Tetragonal KLaRuO4 from first principles

The starting structure is that of Sr2RuO4 (I4/mmm), with Sr replaced by equal parts of K and La in one ordered arrangement.

The geometry is from PBEsol (Quantum ESPRESSO, 45 Ry cutoff) under symmetry constraints. Values from the machine-learned potential SevenNet-0 and revPBE (our DFT code) follow a separate relaxation.

Computing times, on virtual CPUs of a shared Intel Xeon (Granite Rapids) server
Method | k-points | One run
PBEsol (Quantum ESPRESSO) | 12×12×12 | not given
revPBE (our DFT code) | 12×12×12 | 2 min on 1 CPU
r2SCAN (our DFT code) | 12×12×12 | 2 min on 1 CPU
SevenNet-0 | n/a | under 1 s on 1 CPU
One run is the wall time to compute the 7-atom cell from scratch, at fixed geometry with those k-points, plus any analysis of its bands, orbitals and charges, which differs between methods.

The density of states is a broadened average over interpolated bands, and can be 20% or more from the value at the Fermi level itself.

Property | Method and value
Formation energy (eV/atom) | PBEsol gives −2.036, SevenNet-0 gives −1.987, revPBE gives −1.765
Volume per atom (Å³) | PBEsol gives 13.25, SevenNet-0 gives 14.16, revPBE gives 14.09
Density of states at E_F (states/eV per atom) | PBEsol gives 0.55, revPBE gives 0.62

It has no band gap in PBEsol, and the states at the Fermi level are mainly Ru d and O p.

At 0 K, PBEsol in our DFT code finds it unstable against strain.

data_KLaRuO4
_symmetry_space_group_name_H-M 'I4mm'
_symmetry_Int_Tables_number 107
_cell_length_a 3.853
_cell_length_b 3.853
_cell_length_c 12.49
_cell_angle_alpha 90
_cell_angle_beta 90
_cell_angle_gamma 90
loop_
_atom_site_label
_atom_site_fract_x
_atom_site_fract_y
_atom_site_fract_z
O1 0 0 0.8424
O2 0 0 0.1704
O3 0 0.5 0.4929
K1 0 0 0.6454
Ru1 0 0 0.0064
La1 0 0 0.3496